Relaxed structures: Mg4Zn3O7

Hydrostatic pressure was applied to Mg4Zn3O7. The atoms and the lattice relaxed at each pressure.

Mg4Zn3O7 (R-3m), at 2 GPa, relaxed in r2SCAN (VASP):
{"group": "R-3m", "cell": {"a": 2.982, "c": 51.081}, "sites": [["Mg", "6c", 0, 0, 0.2857], ["Mg", "6c", 0, 0, 0.4281], ["O", "3b", 0, 0, 0.5], ["O", "6c", 0, 0, 0.0712], ["O", "6c", 0, 0, 0.2156], ["O", "6c", 0, 0, 0.3579], ["Zn", "3a", 0, 0, 0], ["Zn", "6c", 0, 0, 0.1424]]}

Mg4Zn3O7 (R-3m), at 2 GPa, relaxed in PBEsol (VASP):
{"group": "R-3m", "cell": {"a": 2.989, "c": 51.082}, "sites": [["Mg", "6c", 0, 0, 0.2858], ["Mg", "6c", 0, 0, 0.4282], ["O", "3b", 0, 0, 0.5], ["O", "6c", 0, 0, 0.0712], ["O", "6c", 0, 0, 0.2154], ["O", "6c", 0, 0, 0.3578], ["Zn", "3a", 0, 0, 0], ["Zn", "6c", 0, 0, 0.1424]]}

Mg4Zn3O7 (R-3m), at 4 GPa, relaxed in r2SCAN (VASP):
{"group": "R-3m", "cell": {"a": 2.972, "c": 50.906}, "sites": [["Mg", "6c", 0, 0, 0.2857], ["Mg", "6c", 0, 0, 0.4281], ["O", "3b", 0, 0, 0.5], ["O", "6c", 0, 0, 0.0712], ["O", "6c", 0, 0, 0.2156], ["O", "6c", 0, 0, 0.3579], ["Zn", "3a", 0, 0, 0], ["Zn", "6c", 0, 0, 0.1423]]}

Mg4Zn3O7 (R-3m), at 4 GPa, relaxed in PBEsol (VASP):
{"group": "R-3m", "cell": {"a": 2.978, "c": 50.898}, "sites": [["Mg", "6c", 0, 0, 0.2858], ["Mg", "6c", 0, 0, 0.4282], ["O", "3b", 0, 0, 0.5], ["O", "6c", 0, 0, 0.0712], ["O", "6c", 0, 0, 0.2155], ["O", "6c", 0, 0, 0.3579], ["Zn", "3a", 0, 0, 0], ["Zn", "6c", 0, 0, 0.1424]]}

Mg4Zn3O7 (R-3m), at 8 GPa, relaxed in r2SCAN (VASP):
{"group": "R-3m", "cell": {"a": 2.953, "c": 50.578}, "sites": [["Mg", "6c", 0, 0, 0.2857], ["Mg", "6c", 0, 0, 0.428], ["O", "3b", 0, 0, 0.5], ["O", "6c", 0, 0, 0.0712], ["O", "6c", 0, 0, 0.2157], ["O", "6c", 0, 0, 0.358], ["Zn", "3a", 0, 0, 0], ["Zn", "6c", 0, 0, 0.1423]]}

Mg4Zn3O7 (R-3m), at 8 GPa, relaxed in PBEsol (VASP):
{"group": "R-3m", "cell": {"a": 2.958, "c": 50.553}, "sites": [["Mg", "6c", 0, 0, 0.2858], ["Mg", "6c", 0, 0, 0.4281], ["O", "3b", 0, 0, 0.5], ["O", "6c", 0, 0, 0.0712], ["O", "6c", 0, 0, 0.2155], ["O", "6c", 0, 0, 0.3579], ["Zn", "3a", 0, 0, 0], ["Zn", "6c", 0, 0, 0.1424]]}
